Relaxed structures: BaSrSc4O8

In BaSrSc4O8, every Sr atom was replaced by Ca or Pb. Each began in the structure of BaSrSc4O8, and the atoms and the lattice relaxed within its symmetry.

BaSrSc4O8 (F-43m), relaxed in HSE06 (VASP):
{"group": "F-43m", "cell": {"a": 9.356}, "sites": [["Ba", "4c", 0.25, 0.25, 0.25], ["O", "16e", 0.1016, 0.1016, 0.1016], ["O", "16e", 0.145, 0.145, 0.645], ["Sc", "16e", 0.1247, 0.1247, 0.8753], ["Sr", "4b", 0, 0, 0.5]]}

BaSrSc4O8 (F-43m), relaxed in PBEsol (Quantum ESPRESSO):
{"group": "F-43m", "cell": {"a": 9.308}, "sites": [["Ba", "4c", 0.25, 0.25, 0.25], ["O", "16e", 0.101, 0.101, 0.101], ["O", "16e", 0.1449, 0.1449, 0.6449], ["Sc", "16e", 0.1247, 0.1247, 0.8753], ["Sr", "4b", 0, 0, 0.5]]}

BaSrSc4O8 (F-43m), relaxed in r2SCAN (VASP):
{"group": "F-43m", "cell": {"a": 9.374}, "sites": [["Ba", "4c", 0.25, 0.25, 0.25], ["O", "16e", 0.1015, 0.1015, 0.1015], ["O", "16e", 0.145, 0.145, 0.645], ["Sc", "16e", 0.1247, 0.1247, 0.8753], ["Sr", "4b", 0, 0, 0.5]]}

BaSrSc4O8 (F-43m), relaxed in OFR2 (VASP):
{"group": "F-43m", "cell": {"a": 9.319}, "sites": [["Ba", "4c", 0.25, 0.25, 0.25], ["O", "16e", 0.1016, 0.1016, 0.1016], ["O", "16e", 0.1449, 0.1449, 0.6449], ["Sc", "16e", 0.1248, 0.1248, 0.8752], ["Sr", "4b", 0, 0, 0.5]]}

BaCaSc4O8 (F-43m), relaxed in PBEsol (Quantum ESPRESSO):
{"group": "F-43m", "cell": {"a": 9.225}, "sites": [["Ba", "4c", 0.25, 0.25, 0.25], ["Ca", "4b", 0, 0, 0.5], ["O", "16e", 0.1008, 0.1008, 0.1008], ["O", "16e", 0.141, 0.141, 0.641], ["Sc", "16e", 0.1243, 0.1243, 0.8757]]}

BaCaSc4O8 (F-43m), relaxed in r2SCAN (VASP):
{"group": "F-43m", "cell": {"a": 9.289}, "sites": [["Ba", "4c", 0.25, 0.25, 0.25], ["Ca", "4b", 0, 0, 0.5], ["O", "16e", 0.1013, 0.1013, 0.1013], ["O", "16e", 0.1411, 0.1411, 0.6411], ["Sc", "16e", 0.1243, 0.1243, 0.8757]]}

BaCaSc4O8 (F-43m), relaxed in OFR2 (VASP):
{"group": "F-43m", "cell": {"a": 9.233}, "sites": [["Ba", "4c", 0.25, 0.25, 0.25], ["Ca", "4b", 0, 0, 0.5], ["O", "16e", 0.1014, 0.1014, 0.1014], ["O", "16e", 0.1409, 0.1409, 0.6409], ["Sc", "16e", 0.1244, 0.1244, 0.8756]]}

BaPbSc4O8 (F-43m), relaxed in PBEsol (Quantum ESPRESSO):
{"group": "F-43m", "cell": {"a": 9.327}, "sites": [["Ba", "4c", 0.25, 0.25, 0.25], ["O", "16e", 0.1007, 0.1007, 0.1007], ["O", "16e", 0.1456, 0.1456, 0.6456], ["Pb", "4b", 0, 0, 0.5], ["Sc", "16e", 0.1236, 0.1236, 0.8764]]}

BaPbSc4O8 (F-43m), relaxed in r2SCAN (VASP):
{"group": "F-43m", "cell": {"a": 9.388}, "sites": [["Ba", "4c", 0.25, 0.25, 0.25], ["O", "16e", 0.1011, 0.1011, 0.1011], ["O", "16e", 0.1456, 0.1456, 0.6456], ["Pb", "4b", 0, 0, 0.5], ["Sc", "16e", 0.1237, 0.1237, 0.8763]]}

BaPbSc4O8 (F-43m), relaxed in OFR2 (VASP):
{"group": "F-43m", "cell": {"a": 9.333}, "sites": [["Ba", "4c", 0.25, 0.25, 0.25], ["O", "16e", 0.1013, 0.1013, 0.1013], ["O", "16e", 0.1455, 0.1455, 0.6455], ["Pb", "4b", 0, 0, 0.5], ["Sc", "16e", 0.1237, 0.1237, 0.8763]]}
